Relaxed structures: WP

A uniaxial stress strained WP along [100]. Positive strain is tensile. The atoms and the rest of the lattice relaxed, so that the only stress is the imposed one.

WP (Pnma), -2% uniaxial strain along [100], relaxed in r2SCAN:
{"group": "Pnma", "cell": {"a": 5.622, "b": 3.279, "c": 6.254}, "sites": [["P", "4c", 0.1822, 0.25, 0.433], ["W", "4c", 0.0129, 0.25, 0.8123]]}

WP (Pnma), -2% uniaxial strain along [100], relaxed in PBEsol:
{"group": "Pnma", "cell": {"a": 5.573, "b": 3.241, "c": 6.27}, "sites": [["P", "4c", 0.1791, 0.25, 0.4353], ["W", "4c", 0.0123, 0.25, 0.8118]]}

WP (Pnma), -2% uniaxial strain along [100], relaxed in r2SCAN+SOC:
{"group": "Pnma", "cell": {"a": 5.626, "b": 3.28, "c": 6.249}, "sites": [["P", "4c", 0.1824, 0.25, 0.4328], ["W", "4c", 0.0129, 0.25, 0.8124]]}

WP (Pnma), -1% uniaxial strain along [100], relaxed in r2SCAN:
{"group": "Pnma", "cell": {"a": 5.68, "b": 3.272, "c": 6.23}, "sites": [["P", "4c", 0.1837, 0.25, 0.4328], ["W", "4c", 0.0134, 0.25, 0.8125]]}

WP (Pnma), -1% uniaxial strain along [100], relaxed in PBEsol:
{"group": "Pnma", "cell": {"a": 5.629, "b": 3.234, "c": 6.247}, "sites": [["P", "4c", 0.1804, 0.25, 0.4352], ["W", "4c", 0.0128, 0.25, 0.8118]]}

WP (Pnma), -1% uniaxial strain along [100], relaxed in r2SCAN+SOC:
{"group": "Pnma", "cell": {"a": 5.683, "b": 3.273, "c": 6.226}, "sites": [["P", "4c", 0.1839, 0.25, 0.4327], ["W", "4c", 0.0134, 0.25, 0.8125]]}

WP (Pnma), +1% uniaxial strain along [100], relaxed in r2SCAN:
{"group": "Pnma", "cell": {"a": 5.795, "b": 3.261, "c": 6.184}, "sites": [["P", "4c", 0.187, 0.25, 0.4324], ["W", "4c", 0.0142, 0.25, 0.8126]]}

WP (Pnma), +1% uniaxial strain along [100], relaxed in PBEsol:
{"group": "Pnma", "cell": {"a": 5.743, "b": 3.22, "c": 6.2}, "sites": [["P", "4c", 0.1833, 0.25, 0.435], ["W", "4c", 0.0137, 0.25, 0.8117]]}

WP (Pnma), +1% uniaxial strain along [100], relaxed in r2SCAN+SOC:
{"group": "Pnma", "cell": {"a": 5.798, "b": 3.261, "c": 6.18}, "sites": [["P", "4c", 0.1871, 0.25, 0.4323], ["W", "4c", 0.0143, 0.25, 0.8126]]}

WP (Pnma), +2% uniaxial strain along [100], relaxed in r2SCAN:
{"group": "Pnma", "cell": {"a": 5.852, "b": 3.254, "c": 6.162}, "sites": [["P", "4c", 0.1887, 0.25, 0.4321], ["W", "4c", 0.0144, 0.25, 0.8125]]}

WP (Pnma), +2% uniaxial strain along [100], relaxed in PBEsol:
{"group": "Pnma", "cell": {"a": 5.8, "b": 3.212, "c": 6.179}, "sites": [["P", "4c", 0.185, 0.25, 0.4349], ["W", "4c", 0.014, 0.25, 0.8116]]}

WP (Pnma), +2% uniaxial strain along [100], relaxed in r2SCAN+SOC:
{"group": "Pnma", "cell": {"a": 5.855, "b": 3.255, "c": 6.158}, "sites": [["P", "4c", 0.1889, 0.25, 0.4321], ["W", "4c", 0.0146, 0.25, 0.8125]]}

WP (Pnma), +2% uniaxial strain along [100], other dimensions held, relaxed in r2SCAN:
{"group": "Pnma", "cell": {"a": 5.852, "b": 3.266, "c": 6.207}, "sites": [["P", "4c", 0.1892, 0.25, 0.432], ["W", "4c", 0.0141, 0.25, 0.8126]]}

WP (Pnma), +2% uniaxial strain along [100], other dimensions held, relaxed in PBEsol:
{"group": "Pnma", "cell": {"a": 5.8, "b": 3.227, "c": 6.224}, "sites": [["P", "4c", 0.1854, 0.25, 0.4347], ["W", "4c", 0.0137, 0.25, 0.8116]]}

WP (Pnma), +2% uniaxial strain along [100], other dimensions held, relaxed in r2SCAN+SOC:
{"group": "Pnma", "cell": {"a": 5.855, "b": 3.267, "c": 6.203}, "sites": [["P", "4c", 0.1894, 0.25, 0.4319], ["W", "4c", 0.0143, 0.25, 0.8126]]}
